Relaxed structures: MnNi6Ga

In MnNi6Ga, one Mn atom in 4 was replaced by Cr, Fe or Mo. All runs used one cell of 32 atoms, in which the atoms and the lattice relaxed.

Cr substituting for Mn in MnNi6Ga (P4/mmm), 1 in 4, spin-polarized, relaxed in PBEsol:
{"group": "I4/mmm", "cell": {"a": 7.033, "c": 13.99}, "sites": [["Cr", "2a", 0, 0, 0], ["Ga", "4d", 0, 0.5, 0.25], ["Ga", "4e", 0, 0, 0.2515], ["Mn", "2b", 0, 0, 0.5], ["Mn", "4c", 0, 0.5, 0], ["Ni", "8f", 0.25, 0.25, 0.25], ["Ni", "8h", 0.2471, 0.2471, 0], ["Ni", "16n", 0, 0.2467, 0.1228], ["Ni", "16n", 0, 0.2508, 0.3768]]}

Cr substituting for Mn in MnNi6Ga (P4/mmm), 1 in 4, spin-polarized, relaxed in r2SCAN (doubtful):
{"group": "I4/mmm", "cell": {"a": 7.105, "c": 14.076}, "sites": [["Cr", "2a", 0, 0, 0], ["Ga", "4d", 0, 0.5, 0.25], ["Ga", "4e", 0, 0, 0.2499], ["Mn", "2b", 0, 0, 0.5], ["Mn", "4c", 0, 0.5, 0], ["Ni", "8f", 0.25, 0.25, 0.25], ["Ni", "8h", 0.2494, 0.2494, 0], ["Ni", "16n", 0, 0.2491, 0.1254], ["Ni", "16n", 0, 0.2499, 0.3744]]}

Fe substituting for Mn in MnNi6Ga (P4/mmm), 1 in 4, spin-polarized, relaxed in PBEsol:
{"group": "I4/mmm", "cell": {"a": 7.045, "c": 13.972}, "sites": [["Fe", "2a", 0, 0, 0], ["Ga", "4d", 0, 0.5, 0.25], ["Ga", "4e", 0, 0, 0.2506], ["Mn", "2b", 0, 0, 0.5], ["Mn", "4c", 0, 0.5, 0], ["Ni", "8f", 0.25, 0.25, 0.25], ["Ni", "8h", 0.2488, 0.2488, 0], ["Ni", "16n", 0, 0.2489, 0.1234], ["Ni", "16n", 0, 0.2504, 0.3764]]}

Fe substituting for Mn in MnNi6Ga (P4/mmm), 1 in 4, spin-polarized, relaxed in r2SCAN (doubtful):
{"group": "I4/mmm", "cell": {"a": 7.101, "c": 14.071}, "sites": [["Fe", "2a", 0, 0, 0], ["Ga", "4d", 0, 0.5, 0.25], ["Ga", "4e", 0, 0, 0.2511], ["Mn", "2b", 0, 0, 0.5], ["Mn", "4c", 0, 0.5, 0], ["Ni", "8f", 0.25, 0.25, 0.25], ["Ni", "8h", 0.2479, 0.2479, 0], ["Ni", "16n", 0, 0.2478, 0.1248], ["Ni", "16n", 0, 0.2506, 0.3749]]}

Mo substituting for Mn in MnNi6Ga (P4/mmm), 1 in 4, spin-polarized, relaxed in PBEsol:
{"group": "I4/mmm", "cell": {"a": 7.063, "c": 14.035}, "sites": [["Ga", "4d", 0, 0.5, 0.25], ["Ga", "4e", 0, 0, 0.2508], ["Mn", "2b", 0, 0, 0.5], ["Mn", "4c", 0, 0.5, 0], ["Mo", "2a", 0, 0, 0], ["Ni", "8f", 0.25, 0.25, 0.25], ["Ni", "8h", 0.2498, 0.2498, 0.5], ["Ni", "16n", 0, 0.2497, 0.3763], ["Ni", "16n", 0, 0.2505, 0.1244]]}

Mo substituting for Mn in MnNi6Ga (P4/mmm), 1 in 4, spin-polarized, relaxed in r2SCAN (doubtful):
{"group": "I4/mmm", "cell": {"a": 7.119, "c": 14.114}, "sites": [["Ga", "4d", 0, 0.5, 0.25], ["Ga", "4e", 0, 0, 0.2505], ["Mn", "2b", 0, 0, 0.5], ["Mn", "4c", 0, 0.5, 0], ["Mo", "2a", 0, 0, 0], ["Ni", "8f", 0.25, 0.25, 0.25], ["Ni", "8h", 0.2494, 0.2494, 0], ["Ni", "16n", 0, 0.2491, 0.1259], ["Ni", "16n", 0, 0.2496, 0.3743]]}
